Relaxed structures: Ti2TaNbC4

One point defect at a time was put into Ti2TaNbC4: Ti vacancy; Ta vacancy; Ti-on-Ta antisite. The perfect cell has 32 atoms. Its lattice was held, and the atoms relaxed.

Ti2TaNbC4 (R-3m), relaxed in r2SCAN (VASP):
{"group": "R-3m", "cell": {"a": 3.119, "c": 30.492}, "sites": [["C", "6c", 0, 0, 0.1246], ["C", "6c", 0, 0, 0.376], ["Nb", "3a", 0, 0, 0], ["Ta", "3b", 0, 0, 0.5], ["Ti", "6c", 0, 0, 0.2502]]}

Ti2TaNbC4 (R-3m), relaxed in PBEsol (VASP):
{"group": "R-3m", "cell": {"a": 3.096, "c": 30.251}, "sites": [["C", "6c", 0, 0, 0.1243], ["C", "6c", 0, 0, 0.3761], ["Nb", "3a", 0, 0, 0], ["Ta", "3b", 0, 0, 0.5], ["Ti", "6c", 0, 0, 0.2502]]}

A neutral Ti vacancy in Ti2TaNbC4 (R-3m), 32-atom cell, relaxed in r2SCAN (VASP):
{"group": "R3m", "cell": {"a": 6.238, "c": 30.492}, "sites": [["C", "3a", 0, 0, 0.124], ["C", "3a", 0, 0, 0.3768], ["C", "3a", 0, 0, 0.6246], ["C", "3a", 0, 0, 0.875], ["C", "9b", 0.0014, 0.5007, 0.8757], ["C", "9b", 0.0073, 0.5037, 0.1262], ["C", "9b", 0.167, 0.3341, 0.9572], ["C", "9b", 0.1704, 0.3407, 0.7079], ["Nb", "3a", 0, 0, 0.9988], ["Nb", "9b", 0.169, 0.338, 0.3355], ["Ta", "3a", 0, 0, 0.501], ["Ta", "9b", 0.0049, 0.5025, 0.4977], ["Ti", "3a", 0, 0, 0.2501], ["Ti", "9b", 0.0001, 0.5, 0.7498], ["Ti", "9b", 0.0001, 0.5001, 0.2502]]}

A neutral Ti vacancy in Ti2TaNbC4 (R-3m), 32-atom cell, relaxed in PBEsol (VASP):
{"group": "R3m", "cell": {"a": 6.193, "c": 30.251}, "sites": [["C", "3a", 0, 0, 0.1247], ["C", "3a", 0, 0, 0.3756], ["C", "3a", 0, 0, 0.6233], ["C", "3a", 0, 0, 0.8762], ["C", "9b", 0.0007, 0.5003, 0.3761], ["C", "9b", 0.0057, 0.5028, 0.625], ["C", "9b", 0.1673, 0.3345, 0.4575], ["C", "9b", 0.1696, 0.3392, 0.2079], ["Nb", "3a", 0, 0, 0.0011], ["Nb", "9b", 0.0038, 0.5019, 0.9981], ["Ta", "3a", 0, 0, 0.499], ["Ta", "9b", 0.1687, 0.3374, 0.8354], ["Ti", "3a", 0, 0, 0.7499], ["Ti", "9b", 0.0001, 0.5, 0.2502], ["Ti", "9b", 0.1667, 0.3334, 0.0832]]}

A neutral Ta vacancy in Ti2TaNbC4 (R-3m), 32-atom cell, relaxed in r2SCAN (VASP):
{"group": "R-3m", "cell": {"a": 6.238, "c": 30.492}, "sites": [["C", "6c", 0, 0, 0.125], ["C", "6c", 0, 0, 0.3765], ["C", "18h", 0.0008, 0.5004, 0.6246], ["C", "18h", 0.0099, 0.5049, 0.8766], ["Nb", "3a", 0, 0, 0], ["Nb", "9e", 0, 0.5, 0], ["Ta", "9d", 0, 0.5, 0.5], ["Ti", "6c", 0, 0, 0.2502], ["Ti", "18h", 0.0062, 0.5031, 0.248]]}

A neutral Ta vacancy in Ti2TaNbC4 (R-3m), 32-atom cell, relaxed in PBEsol (VASP):
{"group": "R-3m", "cell": {"a": 6.193, "c": 30.251}, "sites": [["C", "6c", 0, 0, 0.1236], ["C", "6c", 0, 0, 0.3754], ["C", "18h", 0.0006, 0.5003, 0.1243], ["C", "18h", 0.0075, 0.5037, 0.3765], ["Nb", "3b", 0, 0, 0.5], ["Nb", "9d", 0, 0.5, 0.5], ["Ta", "9e", 0, 0.5, 0], ["Ti", "6c", 0, 0, 0.2496], ["Ti", "18h", 0.0051, 0.5026, 0.7483]]}

A neutral Ti-on-Ta antisite in Ti2TaNbC4 (R-3m), 32-atom cell, relaxed in r2SCAN (VASP):
{"group": "R-3m", "cell": {"a": 6.238, "c": 30.492}, "sites": [["C", "6c", 0, 0, 0.1247], ["C", "6c", 0, 0, 0.3761], ["C", "18h", 0.0003, 0.5002, 0.3761], ["C", "18h", 0.0015, 0.5007, 0.125], ["Nb", "3a", 0, 0, 0], ["Nb", "9e", 0, 0.5, 0], ["Ta", "9d", 0, 0.5, 0.5], ["Ti", "3b", 0, 0, 0.5], ["Ti", "6c", 0, 0, 0.2505], ["Ti", "18h", 0.001, 0.5005, 0.2498]]}

A neutral Ti-on-Ta antisite in Ti2TaNbC4 (R-3m), 32-atom cell, relaxed in PBEsol (VASP):
{"group": "R-3m", "cell": {"a": 6.193, "c": 30.251}, "sites": [["C", "6c", 0, 0, 0.1238], ["C", "6c", 0, 0, 0.3756], ["C", "18h", 0.0003, 0.5001, 0.8762], ["C", "18h", 0.0021, 0.5011, 0.6248], ["Nb", "3b", 0, 0, 0.5], ["Nb", "9d", 0, 0.5, 0.5], ["Ta", "9e", 0, 0.5, 0], ["Ti", "3a", 0, 0, 0], ["Ti", "6c", 0, 0, 0.2496], ["Ti", "18h", 0.0009, 0.5005, 0.7498]]}
